Relaxed structures: NiO2

Films of NiO2 with (110) faces were cut to different thicknesses. Each has the bulk's composition, and bare surfaces. The in-plane lattice was held at the bulk's, and all atoms relaxed.

NiO2 (I4/m), relaxed in PBEsol (Quantum ESPRESSO):
{"group": "I4/m", "cell": {"a": 9.414, "c": 2.815}, "sites": [["Ni", "8h", 0.1496, 0.333, 0.5], ["O", "8h", 0.0443, 0.6752, 0.5], ["O", "8h", 0.1539, 0.2014, 0]]}

The (110) surface of NiO2 (I4/m), 6.7 Å film, relaxed in PBEsol (Quantum ESPRESSO):
12
Lattice="6.8041 0.0008 0 -0.5825 2.7539 0 0 0 19.0222" pbc="T T F"
O 2.284 0.483 6.64
Ni 2.748 2.02 7.462
O 4.165 0.881 7.84
O 6.011 2.71 8.517
O 1.786 1.816 9.008
Ni 5.341 1.13 9.272
Ni 1.172 0.248 9.75
O 4.144 2.315 10.015
O -0.08 1.422 10.505
O 2.348 0.497 11.182
Ni 3.183 2.112 11.56
O 4.228 0.894 12.382

The (110) surface of NiO2 (I4/m), 13.3 Å film, relaxed in PBEsol (Quantum ESPRESSO) (doubtful):
24
Lattice="6.8041 0.0008 0 -0.5825 2.7539 0 0 0 25.6794" pbc="T T F"
O 2.007 0.425 6.628
Ni 2.427 1.952 7.489
O 3.839 0.812 7.886
O 5.658 2.635 8.595
O 1.375 1.729 8.97
Ni 4.981 1.054 9.346
Ni 0.836 0.177 9.794
O 3.731 2.228 10.028
O 6.4 1.354 10.565
O 2.025 0.428 11.199
Ni 2.843 2.04 11.633
O 4.128 0.873 12.33
O 2.093 1.881 13.35
Ni 3.379 0.715 14.046
O 4.196 2.326 14.48
O -0.179 1.401 15.114
O 2.491 0.527 15.651
Ni 5.386 2.578 15.885
Ni 1.24 1.701 16.333
O 4.847 1.025 16.709
O 0.564 0.119 17.084
O 2.383 1.943 17.794
Ni 3.795 0.803 18.191
O 4.215 2.33 19.051

The (110) surface of NiO2 (I4/m), 20.0 Å film, relaxed in PBEsol (Quantum ESPRESSO):
36
Lattice="6.8041 0.0008 0 -0.5825 2.7539 0 0 0 32.3365" pbc="T T F"
O 1.685 0.356 6.651
Ni 2.102 1.883 7.512
O 3.513 0.743 7.912
O 5.331 2.566 8.621
O 1.046 1.66 8.989
Ni 4.655 0.985 9.372
Ni 0.511 0.108 9.818
O 3.406 2.159 10.055
O 6.076 1.285 10.589
O 1.702 0.36 11.223
Ni 2.517 1.971 11.661
O 3.8 0.804 12.365
O 1.76 1.811 13.375
Ni 3.041 0.643 14.078
O 3.859 2.255 14.515
O 6.287 1.33 15.188
O 2.114 0.447 15.668
Ni 5.033 2.503 15.954
Ni 0.897 1.628 16.383
O 4.398 0.93 16.668
O 0.226 0.048 17.149
O 2.071 1.877 17.821
Ni 3.472 0.734 18.258
O 4.17 2.321 18.961
O 2.712 0.574 19.972
Ni 3.413 2.161 20.675
O 4.811 1.018 21.114
O 0.437 0.092 21.747
O 2.524 1.973 22.282
Ni 6.002 1.27 22.518
Ni 1.858 0.393 22.965
O 4.885 2.472 23.348
O 0.599 1.565 23.715
O 3 0.635 24.425
Ni 3.828 2.248 24.825
O 4.828 1.021 25.685
